Magnetic moments of Sr2Cr5C4 (C2/m)

The starting structure is that of Eu2Rh5B4 (Fmmm), with Rh replaced by Cr, B replaced by C, and Eu replaced by Sr.

VASP relaxed the atoms and the lattice in PBE, with PBE PAW potentials (C, Cr_pv, Sr_sv), a 520 eV cutoff, Gaussian smearing of 0.1 eV and 6×6×3 k-points along the computed cell's own vectors. The spins are collinear and spin–orbit coupling is left out, so no moment has an orbital part. An atom's moment is the part within a sphere round it, so the atoms' moments needn't add up to the cell's. In a test, such moments on V to Ni lay typically 0.2 to 0.4 μB from measured ordered moments. In a test, a search of spin orders like the one below ended with antiparallel spins for three in four known antiferromagnets, and with parallel ones for seven in eight ferromagnets.

Computing times, on virtual CPUs of a shared Intel Xeon server
Method | k-points | Work | Runs | Total CPU time
PBE (VASP) | 6×6×3 | 1 cell of 22 atoms, relaxed | 10 | 11 h
A total includes any relaxation, mostly from another method's geometry, and further runs for band edges, spin states, other properties or references, whose cells and meshes can differ.

The relaxed crystal lies within 0.1 Å of the higher symmetry Fmmm. In a test of crystals so near a higher symmetry, about one in twenty had stopped over 1 meV per atom short of its minimum. The PBE formation energy is against the pure elements, each relaxed by the same method, and has no fitted corrections. In a test on known compounds, such values lay typically 0.05 eV per atom from measured enthalpies, and over 0.18 in one case of ten.

Property | Method and value
Net spin moment of the 22-atom cell | PBE gives 0.00 μB
Formation energy | PBE gives 0.175 eV/atom
Volume | PBE gives 12.70 Å³ per atom

In PBE the state given has antiparallel spins that cancel, and no gap or one of under 0.1 eV. Its spins started with sizes of 3 μB on Cr. The cell was doubled to hold this order. The crystal was first relaxed from a start with parallel spins, and two other patterns of signs were then tried at that geometry. The lower lay 24 meV per atom of Cr below the first state, so it was relaxed in its turn and is the one given. The first had parallel spins, with a net moment of 9.93 μB for this cell. An order that wasn't tried may lie lower. The relaxation kept the symmetry of the atoms and their starting spins. Any distortions of under 0.02 Å were then averaged out. The crystal started in the space group Fmmm and ended in C2/m. That change may belong to this one state at 0 K, and need not be seen in a sample.

As the formation energy is positive, the crystal is unstable against its elements in this method.

The crystal is monoclinic (C2/m). Its 22-atom cell in fractional coordinates:
a, b, c = 5.082, 5.736, 10.641 Å; α, β, γ = 90°, 90°, 64.21°
C 0.838 0.3186 0.6351
C 0.162 0.6814 0.3649
C 0.162 0.6814 0.6351
C 0.838 0.3186 0.3649
C 0.338 0.3186 0.1351
C 0.662 0.6814 0.8649
C 0.662 0.6814 0.1351
C 0.338 0.3186 0.8649
Cr 0.5 0.5 0.5
Cr 0.5 0.5 0.2498
Cr 0.5 0.5 0.7502
Cr 0.5 0.5 0
Cr 0 0 0.5
Cr 0 0.5 0
Cr 0 0.5 0.7498
Cr 0 0.5 0.2502
Cr 0 0.5 0.5
Cr 0.5 0 0
Sr 0 0 0.1552
Sr 0 0 0.8448
Sr 0.5 0 0.6552
Sr 0.5 0 0.3448

Spin moments in μB, in the same order of atoms:
PBE: −0.02 −0.02 −0.02 −0.02 0.02 0.02 0.02 0.02 1.41 −0.67 −0.67 1.72 2.31 −1.41 0.67 0.67 −1.72 −2.31 −0.02 −0.02 0.02 0.02